Relaxed structures: WNb

Hydrostatic pressure was applied to WNb. The atoms and the lattice relaxed at each pressure.

WNb (Pm-3m), at 4 GPa, relaxed in PBE (Quantum ESPRESSO):
{"group": "Pm-3m", "cell": {"a": 3.221}, "sites": [["Nb", "1b", 0.5, 0.5, 0.5], ["W", "1a", 0, 0, 0]]}

WNb (Pm-3m), at 4 GPa, relaxed in LDA (GPAW):
{"group": "Pm-3m", "cell": {"a": 3.164}, "sites": [["Nb", "1b", 0.5, 0.5, 0.5], ["W", "1a", 0, 0, 0]]}

WNb (Pm-3m), at 4 GPa, relaxed in PBEsol (CP2K):
{"group": "Pm-3m", "cell": {"a": 3.191}, "sites": [["Nb", "1b", 0.5, 0.5, 0.5], ["W", "1a", 0, 0, 0]]}

WNb (Pm-3m), at 8 GPa, relaxed in PBE (Quantum ESPRESSO):
{"group": "Pm-3m", "cell": {"a": 3.204}, "sites": [["Nb", "1b", 0.5, 0.5, 0.5], ["W", "1a", 0, 0, 0]]}

WNb (Pm-3m), at 8 GPa, relaxed in LDA (GPAW):
{"group": "Pm-3m", "cell": {"a": 3.15}, "sites": [["Nb", "1b", 0.5, 0.5, 0.5], ["W", "1a", 0, 0, 0]]}

WNb (Pm-3m), at 8 GPa, relaxed in PBEsol (CP2K):
{"group": "Pm-3m", "cell": {"a": 3.175}, "sites": [["Nb", "1b", 0.5, 0.5, 0.5], ["W", "1a", 0, 0, 0]]}

WNb (Pm-3m), at 16 GPa, relaxed in PBE (Quantum ESPRESSO):
{"group": "Pm-3m", "cell": {"a": 3.174}, "sites": [["Nb", "1b", 0.5, 0.5, 0.5], ["W", "1a", 0, 0, 0]]}

WNb (Pm-3m), at 16 GPa, relaxed in LDA (GPAW):
{"group": "Pm-3m", "cell": {"a": 3.122}, "sites": [["Nb", "1b", 0.5, 0.5, 0.5], ["W", "1a", 0, 0, 0]]}

WNb (Pm-3m), at 16 GPa, relaxed in r2SCAN (VASP):
{"group": "Pm-3m", "cell": {"a": 3.169}, "sites": [["Nb", "1b", 0.5, 0.5, 0.5], ["W", "1a", 0, 0, 0]]}

WNb (Pm-3m), at 16 GPa, relaxed in PBEsol (CP2K):
{"group": "Pm-3m", "cell": {"a": 3.147}, "sites": [["Nb", "1b", 0.5, 0.5, 0.5], ["W", "1a", 0, 0, 0]]}
